Crystal record: CdMnBi2 (P4/nmm)

CdMnBi2 was derived from MgMnSb2 (Cmme; itself made from CaMnBi2 by substitution) by replacing Mg by Cd, then replacing Sb by Bi.

How was it computed?
The geometry is from PBEsol (VASP, 500 eV cutoff) under symmetry constraints. Single-point runs followed with SCAN (VASP). Values from the machine-learned potential PET-OMat-S follow a separate relaxation.

Computing times, on virtual CPUs of a shared server
Method | k-points | One run
PBEsol (VASP) | 10×10×4 | 4.3 min on 8 CPUs
SCAN (VASP) | 10×10×4 | 13 min on 8 CPUs
PET-OMat-S | n/a | under 1 s on 1 CPU
One run is the wall time to compute the 8-atom cell from scratch, at fixed geometry with those k-points, plus any analysis of its bands, orbitals and charges, which differs between methods.

A machine-learned potential finds that this structure, once disturbed, distorts and gains at least 82 meV per atom. The density of states is a broadened average over interpolated bands, and can be 20% or more from the value at the Fermi level itself. The formation energy's elemental references include antiferromagnetic fcc Mn. Bulk CdMnBi2 was computed with one antiparallel order, which can lower its symmetry. At its relaxed geometry under PBEsol, the parallel order ends about 20 meV per magnetic atom higher, and no other order was tried.

What does the calculation predict?
Method | Formation energy (eV/atom) | Volume per atom (Å³) | Density of states at E_F (states/eV per atom)
PBEsol | 0.262 | 23.80 | 0.66
PET-OMat-S | 0.254 | 25.52 | n/a
SCAN | n/a | n/a | 0.53

It has no band gap in PBEsol, and the states at the Fermi level are mainly Mn d and Bi p.

What is known of its stability?
At 0 K, PET-OMat-S finds it unstable, with imaginary vibration at the zone centre (down to 36i cm⁻¹). In PBEsol it is unstable against its elements.

Where are the atoms?
The crystal is tetragonal (P4/nmm). Its primitive cell in fractional coordinates:
a, b, c = 4.597, 4.597, 9.007 Å; α, β, γ = 90°, 90°, 90°
Cd 0.25 0.75 0.2996
Cd 0.75 0.25 0.7004
Mn 0.25 0.25 0.5
Mn 0.75 0.75 0.5
Bi 0.25 0.25 0
Bi 0.75 0.75 0
Bi 0.25 0.75 0.6958
Bi 0.75 0.25 0.3042